Relaxed structures: La5Ge3

In La5Ge3, every Ge atom was replaced by Si, Sn or Sb. Each began in the structure of La5Ge3, and the atoms and the lattice relaxed within its symmetry.

La5Ge3 (P63/mcm), unstable to distortion according to a learned potential, relaxed in PBEsol (VASP):
{"group": "P6_3/mcm", "cell": {"a": 8.918, "c": 6.761}, "sites": [["Ge", "6g", 0, 0.3921, 0.25], ["La", "4d", "1/3", "2/3", 0], ["La", "6g", 0, 0.249, 0.75]]}

La5Si3 (P63/mcm), unstable to distortion according to a learned potential, relaxed in PBEsol (VASP):
{"group": "P6_3/mcm", "cell": {"a": 8.861, "c": 6.708}, "sites": [["La", "4d", "1/3", "2/3", 0], ["La", "6g", 0, 0.2518, 0.75], ["Si", "6g", 0, 0.3919, 0.25]]}

La5Si3 (P63/mcm), held on the lattice of La5Ge3, relaxed in PBEsol (VASP):
{"group": "P6_3/mcm", "cell": {"a": 8.918, "c": 6.761}, "sites": [["La", "4d", "1/3", "2/3", 0], ["La", "6g", 0, 0.2526, 0.75], ["Si", "6g", 0, 0.3912, 0.25]]}
